Relaxed structures: AlAs

Biaxial strain was applied to AlAs in the (110) plane. Positive strain is tensile. The atoms and the rest of the lattice relaxed, so that the only stress is the imposed one.

AlAs (F-43m), -1.5% biaxial strain in the (110) plane, relaxed in PBEsol (VASP):
{"group": "Imm2", "cell": {"a": 3.957, "b": 4.058, "c": 5.596}, "sites": [["Al", "2a", 0, 0, 0.9979], ["As", "2b", 0, 0.5, 0.7521]]}

AlAs (F-43m), -3% biaxial strain in the (110) plane, relaxed in PBEsol (VASP):
{"group": "Imm2", "cell": {"a": 3.897, "b": 4.105, "c": 5.511}, "sites": [["Al", "2a", 0, 0, 0.9955], ["As", "2b", 0, 0.5, 0.7545]]}

AlAs (F-43m), -4.5% biaxial strain in the (110) plane, relaxed in PBEsol (VASP):
{"group": "Imm2", "cell": {"a": 3.836, "b": 4.156, "c": 5.426}, "sites": [["Al", "2a", 0, 0, 0.9926], ["As", "2b", 0, 0.5, 0.7574]]}

AlAs (F-43m), -4.5% biaxial strain in the (110) plane, other dimensions held, relaxed in PBEsol (VASP):
{"group": "Imm2", "cell": {"a": 3.836, "b": 4.017, "c": 5.426}, "sites": [["Al", "2a", 0, 0, 0.9955], ["As", "2b", 0, 0.5, 0.7545]]}
